Crystal record: Cs2Sb2TeSe3 (P1)

This crystal was derived from Rb2Sb2SSe3 (P1) by replacing S by Te, then replacing Rb by Cs.

Method
VASP relaxed the cell in HSE06, with PBE PAW potentials (Se, Sb_GW, Te_GW, Cs_sv), a 450 eV cutoff, Gaussian smearing of 0.02 eV, 25% exact exchange screened at 0.2 1/Å, and energies, forces and stresses corrected to twice the k-points along each axis by r2SCAN's change. A copy was also relaxed with r2SCAN (VASP) and the machine-learned potential PET-OMat-S+D3(BJ).

Computing times, on virtual CPUs of a shared Intel Xeon server
Method | k-points | One run
HSE06 (VASP) | 3×3×3 | 7.6 min on 12 CPUs
r2SCAN (VASP) | 4×4×4 | 4.3 min on 2 CPUs
SCAN (VASP) | 4×4×4 | 9.6 min on 1 CPU
HLE17 (VASP) | 4×4×4 | 12 min on 1 CPU
B3LYP (VASP) | 2×2×2 | 2.4 min on 4 CPUs
PET-OMat-S+D3(BJ) | n/a | under 1 s on 1 CPU
One run is the wall time to compute the 8-atom cell from scratch, at fixed geometry with those k-points, plus any analysis of its bands, orbitals and charges, which differs between methods. Semilocal runs correct the energies, forces and stresses of HSE06 (VASP) for a coarse k-mesh, and a single run's time leaves them out.

Spin-orbit coupling is left out of the properties listed below, though the crystal holds Sb and Te. The HSE06 k-mesh is coarse, which can put its gap about 0.05 eV off.

Structure
The crystal is triclinic (P1). Its primitive cell in extended XYZ format, in Å:
8
Lattice="7.6222 -0.2146 -0.0518 -0.9495 7.2016 0.246 -2.6407 -2.534 6.3971" pbc="T T T"
Te 3.832 0.173 0.331
Se 1.385 0.115 3.555
Se 4.099 3.093 2.96
Se 3.88 0.906 6.269
Cs 4.991 -2.628 6.196
Cs 0.335 3.624 3.268
Sb 1.394 0.398 6.441
Sb 3.892 0.583 3.366

Stability
At 0 K, PET-OMat-S+D3(BJ) finds a vibration that is very soft or unstable.

Properties
Property | HSE06 | r2SCAN | PET-OMat-S+D3(BJ)
Band gap (eV) | 2.14 | 1.64 | n/a
Formation energy (eV/atom) | −0.736 | −0.776 | −0.630
Volume per atom (Å³) | 44.20 | 42.98 | 40.94
Bulk modulus (GPa) | n/a | n/a | 10
Harmonic-mean electron mass (m_e) | n/a | 0.646 | n/a

In HSE06 the gap is indirect. HLE17 in the program VASP disagrees on the harmonic-mean electron mass, giving 0.879 m_e.